Relaxed structures: PtSe2

Biaxial strain was applied to a sheet of PtSe2 in its plane. Positive strain is tensile. Only the atoms relaxed in the strained cells.

A sheet of PtSe2, +1.2% biaxial strain in its plane, relaxed in PBE (VASP):
3
Lattice="3.7924 0 0 -1.8962 3.2843 0 0 0 16.2077" pbc="T T F"
Se 0 2.19 6.82
Pt 0 0 8.104
Se 1.896 1.095 9.388

A sheet of PtSe2, +2.4% biaxial strain in its plane, relaxed in PBE (VASP):
3
Lattice="3.8374 0 0 -1.9187 3.3233 0 0 0 16.2077" pbc="T T F"
Se 0 2.216 6.844
Pt 0 0 8.104
Se 1.919 1.108 9.363

A sheet of PtSe2, +4.8% biaxial strain in its plane, relaxed in PBE (VASP):
3
Lattice="3.9273 0 0 -1.9637 3.4011 0 0 0 16.2077" pbc="T T F"
Se 0 2.267 6.892
Pt 0 0 8.104
Se 1.964 1.134 9.316
